Hexagonal Ta2MoS4Se2 from first principles

Ta2MoS4Se2 was modelled from W2MoS4Se2 (P-6m2) by replacing W by Ta.

How was it computed?
We optimised the atoms and lattice with plane-wave r2SCAN+rVV10 in VASP, keeping the symmetry. We then ran the hybrid HSE06 (VASP) on the result.

Computing times, on virtual CPUs of a shared Intel Xeon server
Method | k-points | One run
r2SCAN+rVV10 (VASP) | 11×11×2 | 4 min on 4 CPUs
TASK (VASP) | 11×11×2 | 3.5 min on 2 CPUs
HSE06 (VASP) | 10×10×2 | 39 min on 16 CPUs
One run is the wall time to compute the 9-atom cell from scratch, at fixed geometry with those k-points, plus any analysis of its bands, orbitals and charges, which differs between methods. HSE06 (VASP) takes its exact exchange from every second k-point along each axis.

The formation energy's elemental references include the S8 molecule. HSE06 tends to make a metal's bands too wide and its moments too large, so a GGA is often nearer to measurement. The density of states is a broadened average over interpolated bands, and can be 20% or more from the value at the Fermi level itself.

Where are the atoms?
The crystal is hexagonal (P-6m2). Its primitive cell in POSCAR format:
Ta2MoS4Se2
1.0
3.3213 0 0
-1.6606 2.8763 0
0 0 19.3284
S Se Mo Ta
4 2 1 2
Direct
0.3333 0.6667 0.2475
0.3333 0.6667 0.7525
0.3333 0.6667 0.4084
0.3333 0.6667 0.5916
0 0 0.0856
0 0 0.9144
0.3333 0.6667 0
0 0 0.3281
0 0 0.6719

What does the calculation predict?
Property | r2SCAN+rVV10 | HSE06
Formation energy (eV/atom) | −1.084 | n/a
Volume per atom (Å³) | 20.52 | n/a
Density of states at E_F (states/eV per atom) | 0.57 | 0.41

It has no band gap in r2SCAN+rVV10, and the states at the Fermi level are mainly Ta d. It has none in HSE06 either.